K2Al2SeSTe2 (C2)

This crystal was built from AgAlSTe (I212121) by replacing Ag by K, then replacing 50% of the S by Se in an ordered pattern.

How was it computed?
We optimised the atoms and lattice with plane-wave HSE06 in VASP, keeping the symmetry. For comparison we relaxed it with r2SCAN (VASP) and the machine-learned potential PET-OMAD-S.

Computing times, on virtual CPUs of a shared Intel Xeon server
Method | k-points | One run
HSE06 (VASP) | 2×2×2 | not given
r2SCAN (VASP) | 5×5×5 | not given
r2SCAN+D3(BJ) (GPAW) | 5×5×5 | 4.3 min on 6 CPUs
MGGAC (VASP) | 5×5×5 | not given
DD-r2SCANH (VASP) | 3×3×3 | not given
PET-OMAD-S | n/a | under 1 s on 1 CPU
One run is the wall time to compute the 8-atom cell from scratch, at fixed geometry with those k-points, plus any analysis of its bands, orbitals and charges, which differs between methods. One run of DD-r2SCANH (VASP) leaves out the run for its permittivity. Semilocal runs correct the energies, forces and stresses of HSE06 (VASP) for a coarse k-mesh, and a single run's time leaves them out.

A machine-learned potential finds that this structure, once disturbed, distorts and gains at least 14 meV per atom. Spin-orbit coupling is left out of the properties listed below, though the crystal holds Te. The formation energy's elemental references include the S8 molecule. The HSE06 k-mesh is coarse, which can put its gap about 0.1 eV off.

What does the calculation predict?
Property | HSE06 | r2SCAN | PET-OMAD-S
Band gap (eV) | 3.54 | 3.21 | n/a
Formation energy (eV/atom) | −1.088 | −1.138 | −0.923
Volume per atom (Å³) | 32.04 | 31.79 | 31.03
Bulk modulus (GPa) | 25 | 26 | 25
Harmonic-mean electron mass (m_e) | n/a | 0.297 | n/a

In HSE06 the valence edge is mainly Te p and Se p. MGGAC in the program VASP disagrees on the harmonic-mean electron mass, giving 0.411 m_e.

What is known of its stability?
At 0 K, PBEsol in the program VASP finds no imaginary vibration at the zone centre, though PET-OMAD-S finds a vibration that is very soft or unstable.

Where are the atoms?
The crystal is monoclinic (C2). Its primitive cell in extended XYZ format, in Å:
8
Lattice="-3.4848 3.7689 4.7301 3.6277 -3.7689 4.8349 3.4848 3.7689 -4.7301" pbc="T T T"
Al 3.614 1.921 1.097
Al 3.57 -1.848 3.79
Se 1.778 0.79 0.026
S 1.85 -0.789 4.809
K -0.026 5.583 0.759
K 0.097 1.814 4.023
Te 2.369 3.802 2.432
Te 4.815 0.033 2.456